Crystal record: TaMoSeTe3 (P-3m1)

This crystal was built from WMoSeTe3 (P-3m1; itself made from MoTe2 by substitution) by replacing W by Ta.

VASP relaxed the cell in rev-vdW-DF2, with PBE PAW potentials (Se, Mo_sv, Te, Ta_pv), a 500 eV cutoff, Gaussian smearing of 0.1 eV. That geometry also served for r2SCAN (GPAW).

Computing times, on virtual CPUs of a shared server
Method | k-points | One run
rev-vdW-DF2 (VASP) | 10×10×1 | not given
r2SCAN (GPAW) | 10×10×1 | 4 min on 8 CPUs
One run is the wall time to compute the 12-atom cell from scratch, at fixed geometry with those k-points, plus any analysis of its bands, orbitals and charges, which differs between methods.

The density of states is a broadened average over interpolated bands, and can be 20% or more from the value at the Fermi level itself. The orbitals' densities at the program's own Fermi level add up to more than the rev-vdW-DF2 density of states. Two such values in three are over 10% too low, and some by half.

data_TaMoSeTe3
_symmetry_space_group_name_H-M 'P-3m1'
_symmetry_Int_Tables_number 164
_cell_length_a 3.543
_cell_length_b 3.543
_cell_length_c 27.369
_cell_angle_alpha 90
_cell_angle_beta 90
_cell_angle_gamma 120
loop_
_atom_site_label
_atom_site_fract_x
_atom_site_fract_y
_atom_site_fract_z
Se1 0.6667 0.3333 0.4442
Mo1 0.3333 0.6667 0.3867
Te1 0.3333 0.6667 0.0602
Te2 0.3333 0.6667 0.1981
Te3 0.6667 0.3333 0.3198
Ta1 0.6667 0.3333 0.1291

Property | Method and value
Formation energy (eV/atom) | rev-vdW-DF2 gives −0.346
Volume per atom (Å³) | rev-vdW-DF2 gives 24.80
Density of states within 0.4 eV of E_F (states/eV per atom) | rev-vdW-DF2 gives 0.46, r2SCAN gives 0.41

It has no band gap in rev-vdW-DF2, and the states at the Fermi level are mainly Ta d and Te p.